Relaxed structures: ZrMnPt2

Films of ZrMnPt2 with (100) faces were cut to different thicknesses. Each has the bulk's composition, and bare surfaces. The in-plane lattice was held at the bulk's, and all atoms relaxed.

The (100) surface of ZrMnPt2 (I-4m2), 3.9 Å film, spin-polarized, relaxed in PBEsol:
8
Lattice="8.2456 0 0 0 3.9117 0 0 0 14.9558" pbc="T T F"
Mn 1.031 0 5.537
Zr 5.153 1.956 6.778
Pt 2.371 1.956 6.875
Pt 7.936 1.956 6.875
Pt 3.813 0 8.081
Pt 6.494 0 8.081
Zr 1.031 0 8.177
Mn 5.154 1.956 9.419

The (100) surface of ZrMnPt2 (I-4m2), 5.9 Å film, spin-polarized, relaxed in PBEsol:
12
Lattice="8.2456 0 0 0 3.9117 0 0 0 16.9116" pbc="T T F"
Zr 4.284 1.956 6.507
Mn 1.976 0 6.628
Pt 0.003 1.956 6.577
Pt 6.189 0 6.66
Pt 4.069 0 8.456
Zr 8.211 0 8.456
Pt 2.151 1.956 8.456
Mn 6.016 1.956 8.456
Mn 1.976 0 10.283
Pt 6.189 0 10.252
Pt 0.003 1.956 10.334
Zr 4.284 1.956 10.405

The (100) surface of ZrMnPt2 (I-4m2), 7.8 Å film, spin-polarized, relaxed in PBEsol:
16
Lattice="8.2456 0 0 0 3.9117 0 0 0 18.8674" pbc="T T F"
Zr 4.288 1.956 6.535
Mn 1.96 0 6.571
Pt 8.212 1.956 6.572
Pt 6.192 0 6.667
Pt 4.099 0 8.404
Zr 8.229 0 8.449
Pt 2.095 1.956 8.42
Mn 6.153 1.956 8.525
Mn 2.03 0 10.343
Pt 6.218 0 10.448
Zr 4.107 1.956 10.418
Pt 8.222 1.956 10.464
Pt 2.069 1.956 12.2
Zr 0.165 0 12.333
Pt 4.089 0 12.295
Mn 6.082 1.956 12.296
